Relaxed structures: MnCoPtNi

In MnCoPtNi, every Ni atom was replaced by Fe, Cu or Pd. Each began in the structure of MnCoPtNi, and the atoms and the lattice relaxed within its symmetry.

MnCoPtPd (Pmmm), held on the lattice of MnCoPtNi, spin-polarized, relaxed in PBEsol (VASP):
{"group": "Pmmm", "cell": {"a": 3.581, "b": 3.611, "c": 3.669}, "sites": [["Co", "1f", 0.5, 0.5, 0], ["Mn", "1a", 0, 0, 0], ["Pd", "1d", 0.5, 0, 0.5], ["Pt", "1g", 0, 0.5, 0.5]]}
